Relaxed structures: TiSnS3Se

One point defect at a time was put into a sheet of TiSnS3Se: S vacancy (site 2 of 3); Ti vacancy; Sn vacancy. The perfect cell has 36 atoms. Its lattice was held, and the atoms relaxed.

A sheet of TiSnS3Se, relaxed in r2SCAN:
36
Lattice="-6.3485 10.7545 0 -6.3485 -10.7545 0 0 0 16.0565" pbc="T T F"
Se -7.495 -5.377 6.527
Se -7.495 -1.792 6.527
Se -1.147 -1.792 6.527
Se -7.495 1.792 6.527
Se -1.147 1.792 6.527
Se -7.495 5.377 6.527
S -10.445 -3.585 6.76
S -4.096 -3.585 6.76
S -10.445 0 6.76
S -4.096 0 6.76
S -10.445 3.585 6.76
S -4.096 3.585 6.76
Sn -6.315 -7.17 8.054
Sn -6.315 -3.585 8.054
Sn -12.664 0 8.054
Sn -6.315 0 8.054
Sn -6.315 3.585 8.054
Sn -6.315 7.17 8.054
Ti -3.213 -5.377 8.212
Ti -9.561 -1.792 8.212
Ti -3.213 -1.792 8.212
Ti -9.561 1.792 8.212
Ti -3.213 1.792 8.212
Ti -3.213 5.377 8.212
S -5.271 -5.377 9.542
S -8.526 -3.585 9.5
S -2.178 -3.585 9.5
S -11.619 -1.792 9.542
S -5.271 -1.792 9.542
S -8.526 0 9.5
S -2.178 0 9.5
S -11.619 1.792 9.542
S -5.271 1.792 9.542
S -8.526 3.585 9.5
S -2.178 3.585 9.5
S -5.271 5.377 9.542

A sheet of TiSnS3Se, relaxed in PBEsol:
36
Lattice="-6.3541 10.4459 0 -6.3541 -10.4459 0 0 0 16.0565" pbc="T T F"
Se -7.607 -5.223 6.499
Se -7.607 -1.741 6.499
Se -1.253 -1.741 6.499
Se -7.607 1.741 6.499
Se -1.253 1.741 6.499
Se -7.607 5.223 6.499
S -10.442 -3.482 6.745
S -4.088 -3.482 6.745
S -10.442 0 6.745
S -4.088 0 6.745
S -10.442 3.482 6.745
S -4.088 3.482 6.745
Sn -6.295 -6.964 8.022
Sn -6.295 -3.482 8.022
Sn -12.649 0 8.022
Sn -6.295 0 8.022
Sn -6.295 3.482 8.022
Sn -6.295 6.964 8.022
Ti -3.226 -5.223 8.262
Ti -9.58 -1.741 8.262
Ti -3.226 -1.741 8.262
Ti -9.58 1.741 8.262
Ti -3.226 1.741 8.262
Ti -3.226 5.223 8.262
S -8.491 -3.482 9.506
S -2.137 -3.482 9.506
S -8.491 0 9.506
S -2.137 0 9.506
S -8.491 3.482 9.506
S -2.137 3.482 9.506
S -5.24 -5.223 9.562
S -11.595 -1.741 9.562
S -5.24 -1.741 9.562
S -11.595 1.741 9.562
S -5.24 1.741 9.562
S -5.24 5.223 9.562

A neutral S vacancy (site 2 of 3) in a sheet of TiSnS3Se, 36-atom cell, relaxed in r2SCAN:
35
Lattice="-6.3485 10.7545 0 -6.3485 -10.7545 0 0 0 16.0565" pbc="T T F"
Se -7.521 -5.406 6.506
Se -7.655 -1.82 6.518
Se -7.655 1.82 6.518
Se -7.521 5.406 6.506
Se -1.111 -1.741 6.561
Se -1.111 1.741 6.561
S -4.113 -3.572 6.678
S -4.146 0 6.696
S -4.113 3.572 6.678
S -10.416 -3.57 6.809
S -10.416 3.57 6.809
Sn -6.308 -3.601 8.011
Sn -6.401 0 8.001
Sn -6.308 3.601 8.011
Sn -6.294 -7.16 8.071
Ti -3.246 -1.767 8.119
Ti -3.246 1.767 8.119
Sn -6.294 7.16 8.071
Ti -3.192 -5.206 8.17
Ti -3.192 5.206 8.17
Sn -0.21 0 8.328
Ti -9.395 -2.144 8.394
Ti -9.395 2.144 8.394
S -8.7 0 9.297
S -5.197 -5.342 9.522
S -2.166 -3.53 9.488
S -11.513 -1.766 9.501
S -5.254 -1.783 9.467
S -11.513 1.766 9.501
S -5.254 1.783 9.467
S -2.166 3.53 9.488
S -5.197 5.342 9.522
S -8.453 -3.754 9.634
S -2.3 0 9.612
S -8.453 3.754 9.634

A neutral S vacancy (site 2 of 3) in a sheet of TiSnS3Se, 36-atom cell, relaxed in PBEsol:
35
Lattice="-6.3541 10.4459 0 -6.3541 -10.4459 0 0 0 16.0565" pbc="T T F"
Se -7.567 -5.256 6.484
Se -7.716 -1.756 6.52
Se -7.716 1.756 6.52
Se -7.567 5.256 6.484
Se -1.146 -1.68 6.553
Se -1.146 1.68 6.553
S -4.112 -3.48 6.658
S -4.139 0 6.663
S -4.112 3.48 6.658
S -10.402 -3.453 6.798
S -10.402 3.453 6.798
Sn -6.277 -6.95 8.046
Sn -6.315 -3.496 7.995
Sn -6.385 0 8
Sn -6.315 3.496 7.995
Sn -6.277 6.95 8.046
Ti -3.248 -1.717 8.102
Ti -3.248 1.717 8.102
Ti -3.198 -5.057 8.182
Ti -3.198 5.057 8.182
Ti -9.399 -2.075 8.42
Sn -0.226 0 8.364
Ti -9.399 2.075 8.42
S -8.695 0 9.347
S -5.188 -5.185 9.533
S -2.159 -3.417 9.48
S -11.505 -1.729 9.525
S -5.233 -1.734 9.474
S -11.505 1.729 9.525
S -5.233 1.734 9.474
S -2.159 3.417 9.48
S -5.188 5.185 9.533
S -8.447 -3.676 9.645
S -2.338 0 9.624
S -8.447 3.676 9.645

A neutral Ti vacancy in a sheet of TiSnS3Se, 36-atom cell, relaxed in r2SCAN:
35
Lattice="-6.3485 10.7545 0 -6.3485 -10.7545 0 0 0 16.0565" pbc="T T F"
Se -7.205 1.792 5.915
Se -7.543 -1.99 6.391
Se -7.543 5.575 6.391
S -3.973 0.022 6.631
S -3.973 3.563 6.631
Se -7.305 -5.557 6.733
S -10.454 -3.714 6.699
S -4.106 -3.455 6.699
Se -0.957 -1.612 6.733
Se -7.299 -8.962 6.793
S -10.111 0.036 7.284
S -10.111 3.549 7.284
Sn -6.428 0.042 7.628
Sn -6.428 3.543 7.628
Sn -6.337 -3.578 8.113
Sn -6.337 7.163 8.113
Ti -3.217 -4.964 8.198
Ti -9.565 -2.205 8.198
Ti -3.249 -1.578 8.189
Ti -3.197 1.792 8.185
Ti -3.249 5.163 8.189
Sn -6.158 -7.225 8.47
Sn -12.507 0.055 8.47
S -8.875 0.032 8.934
S -8.875 3.552 8.934
S -5.474 1.792 9.217
S -5.411 -1.629 9.383
S -5.411 5.214 9.383
S -8.527 -3.726 9.58
S -2.178 -3.443 9.58
S -2.36 0.044 9.613
S -2.36 3.541 9.613
S -5.178 -5.202 9.695
S -11.526 -1.967 9.695
S -5.548 -8.962 10.089

A neutral Ti vacancy in a sheet of TiSnS3Se, 36-atom cell, relaxed in PBEsol:
35
Lattice="-6.3541 10.4459 0 -6.3541 -10.4459 0 0 0 16.0565" pbc="T T F"
Se -7.362 1.741 5.827
Se -7.64 -2.003 6.319
Se -7.64 5.485 6.319
S -4.012 0.019 6.592
S -4.012 3.463 6.592
Se -7.3 -5.706 6.736
S -10.434 -3.624 6.658
S -4.08 -3.34 6.658
Se -0.946 -1.258 6.736
Se -1.13 1.741 6.749
S -10.156 0.073 7.352
S -10.156 3.409 7.352
Sn -6.428 0.025 7.503
Sn -6.428 3.457 7.503
Sn -6.32 -3.54 8.029
Sn -6.32 7.022 8.029
Ti -3.178 -4.811 8.187
Ti -9.532 -2.153 8.187
Ti -3.333 -1.547 8.22
Ti -3.261 1.741 8.206
Ti -3.333 5.029 8.22
Sn -6.118 -6.984 8.723
Sn -12.472 0.021 8.723
S -8.829 0.041 8.923
S -8.829 3.441 8.923
S -5.494 1.741 9.16
S -5.424 -1.577 9.352
S -5.424 5.059 9.352
S -8.499 -3.688 9.541
S -2.145 -3.276 9.541
S -2.314 0.055 9.618
S -2.314 3.427 9.618
S -5.077 -4.965 9.765
S -11.431 -1.999 9.765
S -5.445 -8.705 10.296

A neutral Sn vacancy in a sheet of TiSnS3Se, 36-atom cell, relaxed in r2SCAN:
35
Lattice="-6.3485 10.7545 0 -6.3485 -10.7545 0 0 0 16.0565" pbc="T T F"
Se -7.887 -1.428 6.337
Se -1.348 -1.466 6.5
Se -1.205 0.883 6.528
Se -7.449 2.04 6.475
Se -7.456 5.637 6.527
Se -7.414 -5.383 6.613
S -9.773 -0.279 6.57
S -4.07 3.521 6.691
S -10.427 3.642 6.699
S -10.416 -3.596 6.78
S -4.334 -3.538 6.83
S -4.32 -0.068 6.751
Ti -3.213 -5.261 8.018
Ti -3.324 5.222 8.036
Sn -6.423 0.109 8.082
Ti -3.137 1.569 8.143
Sn -6.264 7.406 8.109
Sn -6.158 -7.129 8.21
Ti -9.436 1.863 8.2
Sn -6.339 3.686 8.152
Ti -3.284 -1.73 8.33
Sn -6.346 -3.729 8.429
Ti -9.626 -1.868 8.416
S -11.519 1.619 9.137
S -2.102 3.438 9.331
S -2.197 -3.542 9.446
S -5.264 1.843 9.506
S -8.522 3.662 9.473
S -5.228 5.449 9.536
S -8.531 -3.666 9.567
S -5.414 -1.754 9.584
S -11.542 -1.689 9.57
S -2.486 -0.064 9.645
S -8.54 0.049 9.567
S -5.117 -5.442 9.72

A neutral Sn vacancy in a sheet of TiSnS3Se, 36-atom cell, relaxed in PBEsol:
35
Lattice="-6.3541 10.4459 0 -6.3541 -10.4459 0 0 0 16.0565" pbc="T T F"
Se -7.863 -1.493 6.357
Se -1.256 -1.209 6.53
Se -1.367 1.208 6.5
Se -7.424 1.97 6.481
Se -7.489 5.502 6.508
Se -7.553 -5.269 6.585
S -9.722 -0.285 6.581
S -10.345 3.444 6.596
S -10.389 -3.524 6.805
S -4.327 -3.418 6.761
S -4.272 -0.002 6.758
S -4.072 3.426 6.766
Sn -6.181 -7.216 7.851
Ti -3.295 -5.086 8.035
Sn -6.239 7.269 8.05
Sn -6.403 0.058 8.068
Ti -9.429 1.778 8.205
Sn -6.394 3.638 8.183
Ti -3.327 5.053 8.24
Ti -3.268 -1.623 8.28
Ti -3.284 1.67 8.322
Sn -6.353 -3.698 8.361
Ti -9.608 -1.856 8.441
S -11.44 1.511 9.204
S -2.213 -3.444 9.384
S -2.105 3.38 9.423
S -5.161 -5.482 9.546
S -8.555 3.565 9.484
S -8.505 -3.604 9.611
S -5.376 -1.751 9.561
S -11.501 -1.626 9.617
S -8.515 -0.003 9.574
S -5.335 1.79 9.588
S -5.276 5.375 9.594
S -2.458 -0.042 9.658
